Relaxed structures: AlBN2

In AlBN2, every N atom was replaced by P, As or Sb. Each began in the structure of AlBN2, and the atoms and the lattice relaxed within its symmetry.

AlBP2 (P-6m2), unstable to distortion according to a learned potential, relaxed in PBE+D3(BJ) (VASP):
{"group": "P-6m2", "cell": {"a": 3.627, "c": 6.776}, "sites": [["Al", "1a", 0, 0, 0], ["B", "1b", 0, 0, 0.5], ["P", "1d", "1/3", "2/3", 0.5], ["P", "1e", "2/3", "1/3", 0]]}

AlBAs2 (P-6m2), unstable to distortion according to a learned potential, relaxed in PBE+D3(BJ) (VASP) (doubtful):
{"group": "P-6m2", "cell": {"a": 3.798, "c": 6.814}, "sites": [["Al", "1a", 0, 0, 0], ["As", "1d", "1/3", "2/3", 0.5], ["As", "1e", "2/3", "1/3", 0], ["B", "1b", 0, 0, 0.5]]}
